Relaxed structures: Rb4CdZnSn2

In Rb4CdZnSn2, every Rb atom was replaced by Na, K or Cs. Each began in the structure of Rb4CdZnSn2, and the atoms and the lattice relaxed within its symmetry.

Rb4CdZnSn2 (C2/m), relaxed in PBEsol (GPAW):
{"group": "C2/m", "cell": {"a": 8.433, "b": 11.257, "c": 6.57, "beta": 90.98}, "sites": [["Cd", "2a", 0, 0, 0], ["Rb", "8j", 0.1479, 0.33, 0.75], ["Sn", "4i", 0.2494, 0, 0.7377], ["Zn", "2c", 0, 0, 0.5]]}

Rb4CdZnSn2 (C2/m), relaxed in SG4 (VASP):
{"group": "C2/m", "cell": {"a": 8.477, "b": 11.322, "c": 6.577, "beta": 91.03}, "sites": [["Cd", "2a", 0, 0, 0], ["Rb", "8j", 0.1476, 0.3297, 0.7499], ["Sn", "4i", 0.2499, 0, 0.7373], ["Zn", "2c", 0, 0, 0.5]]}

Rb4CdZnSn2 (C2/m), relaxed in LDA (SIESTA):
{"group": "C2/m", "cell": {"a": 8.347, "b": 10.957, "c": 6.372, "beta": 91.01}, "sites": [["Cd", "2a", 0, 0, 0], ["Rb", "8j", 0.147, 0.3279, 0.7501], ["Sn", "4i", 0.2427, 0.5, 0.2615], ["Zn", "2c", 0, 0, 0.5]]}

Na4CdZnSn2 (C2/m), relaxed in LDA (SIESTA):
{"group": "C2/m", "cell": {"a": 7.682, "b": 9.258, "c": 5.584, "beta": 91.82}, "sites": [["Cd", "2a", 0, 0, 0], ["Na", "8j", 0.1546, 0.3189, 0.7484], ["Sn", "4i", 0.1966, 0.5, 0.2595], ["Zn", "2c", 0, 0, 0.5]]}

K4CdZnSn2 (C2/m), relaxed in LDA (SIESTA):
{"group": "C2/m", "cell": {"a": 8.214, "b": 10.467, "c": 6.106, "beta": 91.17}, "sites": [["Cd", "2a", 0, 0, 0], ["K", "8j", 0.1454, 0.3257, 0.75], ["Sn", "4i", 0.2322, 0.5, 0.2615], ["Zn", "2c", 0, 0, 0.5]]}

Cs4CdZnSn2 (C2/m), relaxed in PBEsol (GPAW):
{"group": "C2/m", "cell": {"a": 8.408, "b": 11.841, "c": 6.889, "beta": 90.64}, "sites": [["Cd", "2a", 0, 0, 0], ["Cs", "8j", 0.1541, 0.3327, 0.7497], ["Sn", "4i", 0.2411, 0, 0.7372], ["Zn", "2c", 0, 0, 0.5]]}

Cs4CdZnSn2 (C2/m), relaxed in SG4 (VASP):
{"group": "C2/m", "cell": {"a": 8.449, "b": 11.898, "c": 6.882, "beta": 90.68}, "sites": [["Cd", "2a", 0, 0, 0], ["Cs", "8j", 0.1537, 0.3323, 0.7497], ["Sn", "4i", 0.2422, 0, 0.7367], ["Zn", "2c", 0, 0, 0.5]]}

Cs4CdZnSn2 (C2/m), relaxed in LDA (SIESTA):
{"group": "C2/m", "cell": {"a": 8.301, "b": 11.518, "c": 6.683, "beta": 90.77}, "sites": [["Cd", "2a", 0, 0, 0], ["Cs", "8j", 0.1542, 0.3306, 0.7502], ["Sn", "4i", 0.2498, 0, 0.7382], ["Zn", "2c", 0, 0, 0.5]]}

Cs4CdZnSn2 (C2/m), held on the lattice of Rb4CdZnSn2, relaxed in PBEsol (GPAW):
{"group": "C2/m", "cell": {"a": 8.43, "b": 11.258, "c": 6.571, "beta": 90.97}, "sites": [["Cd", "2a", 0, 0, 0], ["Cs", "8j", 0.1458, 0.3303, 0.7507], ["Sn", "4i", 0.2457, 0, 0.7377], ["Zn", "2c", 0, 0, 0.5]]}

Cs4CdZnSn2 (C2/m), held on the lattice of Rb4CdZnSn2, relaxed in LDA (SIESTA):
{"group": "C2/m", "cell": {"a": 8.339, "b": 10.959, "c": 6.378, "beta": 91.03}, "sites": [["Cd", "2a", 0, 0, 0], ["Cs", "8j", 0.1448, 0.3282, 0.7508], ["Sn", "4i", 0.2468, 0.5, 0.2615], ["Zn", "2c", 0, 0, 0.5]]}
